TiGaAl2Sb2As2 (Pmm2)

This crystal was built from InGaAl2Sb4 (P-4m2; itself made from InAlSb2 by substitution) by replacing In by Ti, then making a 4 + 4 superlattice of Sb and As (001) planes.

Method
Structure relaxed by PBE in the program VASP. Relaxed separately: the machine-learned potential PET-OMat-S.

Computing times, on virtual CPUs of a shared Intel Xeon (Granite Rapids) server
Method | k-points | One run
PBE (VASP) | 8×8×2 | not given
r2SCAN (our DFT code) | 8×8×2 | 6 min on 12 CPUs
PET-OMat-S | n/a | under 1 s on 1 CPU
One run is the wall time to compute the 16-atom cell from scratch, at fixed geometry with those k-points, plus any analysis of its bands, orbitals and charges, which differs between methods.

Bulk TiGaAl2Sb2As2 (4 + 4 superlattice) was computed with parallel spins. At its relaxed geometry under PBE, one antiparallel start ends within 15 meV per magnetic atom, so the true order is left open. The k-mesh alone can make changes of about 3% in the density of states, so its trend here is hardly resolved.

Structure
data_TiGaAl2Sb2As2
_symmetry_space_group_name_H-M 'Pmm2'
_symmetry_Int_Tables_number 25
_cell_length_a 4.219
_cell_length_b 4.22
_cell_length_c 24.406
_cell_angle_alpha 90
_cell_angle_beta 90
_cell_angle_gamma 90
loop_
_atom_site_label
_atom_site_fract_x
_atom_site_fract_y
_atom_site_fract_z
Al1 0 0 0.3943
Al2 0 0 0.8518
Al3 0 0 0.1298
Al4 0 0 0.6241
Ga1 0.5 0.5 0.2619
Ga2 0.5 0.5 0.738
Ti1 0.5 0.5 0.991
Ti2 0.5 0.5 0.509
As1 0 0.5 0.4511
Sb1 0 0.5 0.9194
Sb2 0.5 0 0.0625
As2 0.5 0 0.5672
Sb3 0 0.5 0.1961
As3 0 0.5 0.6808
Sb4 0.5 0 0.3275
As4 0.5 0 0.7953

Properties
Property | PBE | PET-OMat-S
Formation energy (eV/atom) | −0.170 | −0.168
Spin moment per atom (μB) | 0.12 | n/a
Volume per atom (Å³) | 27.16 | 27.18
Bulk modulus (GPa) | n/a | 54

It has no band gap in PBE, and the states at the Fermi level are mainly Ti d.

Stability
At 0 K, PET-OMat-S finds no imaginary vibration in a supercell of 64 atoms.